Relaxed structures: SnSi2CGe2

Films of SnSi2CGe2 with (010) faces were cut to different thicknesses. Each has the bulk's composition, and bare surfaces. Indices refer to the conventional cell of the ordered crystal (Imm2). The in-plane lattice was held at the bulk's, and all atoms relaxed.

The (010) surface of SnSi2CGe2 (Imm2), 3.8 Å film, relaxed in PBEsol (GPAW):
12
Lattice="16.4739 0 0 0 3.6228 0 0 0 14.9185" pbc="T T F"
Ge 11.351 0 5.968
Si 3.478 1.811 6.215
Ge 2.054 0 7.243
Si 16.141 0 7.16
Sn 13.29 1.811 7.202
C 15.463 1.811 7.167
Sn 5.054 0 7.717
Ge 10.291 1.811 7.676
C 7.226 0 7.751
Si 7.904 1.811 7.758
Si 11.715 0 8.704
Ge 3.114 1.811 8.951

The (010) surface of SnSi2CGe2 (Imm2), 5.8 Å film, relaxed in PBEsol (GPAW):
18
Lattice="16.4739 0 0 0 3.6228 0 0 0 16.8371" pbc="T T F"
Ge 12.047 0 6.014
Ge 0.713 0 6.122
Sn 14.045 1.811 6.647
C 7.58 0 6.67
Si 8.175 1.811 6.78
Si 1.947 1.811 7.186
Sn 6.221 0 8.419
Si 11.59 0 8.419
Si 16.274 0 8.419
Ge 4.047 1.811 8.419
Ge 9.985 1.811 8.419
C 15.255 1.811 8.419
Si 1.947 1.811 9.651
Si 8.175 1.811 10.057
C 7.58 0 10.167
Sn 14.045 1.811 10.19
Ge 0.713 0 10.716
Ge 12.047 0 10.823

The (010) surface of SnSi2CGe2 (Imm2), 7.7 Å film, relaxed in PBEsol (GPAW):
24
Lattice="16.4739 0 0 0 3.6228 0 0 0 18.7556" pbc="T T F"
Ge 12.667 0 6.119
Si 2.209 1.811 6.203
Si 7.867 1.811 6.438
C 7.204 0 6.462
Ge 0.625 0 6.866
Sn 14.652 1.811 6.983
Ge 9.761 1.811 7.905
Sn 5.651 0 7.991
Si 11.292 0 8.139
Ge 3.567 1.811 8.22
Si 16.248 0 9.144
C 15.336 1.811 9.096
Si 8.011 1.811 9.612
C 7.099 0 9.659
Ge 11.804 0 10.536
Si 3.055 1.811 10.616
Sn 13.888 1.811 10.764
Ge 1.524 0 10.85
Sn 6.415 0 11.773
Ge 8.862 1.811 11.889
Si 16.104 0 12.318
C 15.441 1.811 12.294
Si 10.446 0 12.552
Ge 4.43 1.811 12.637
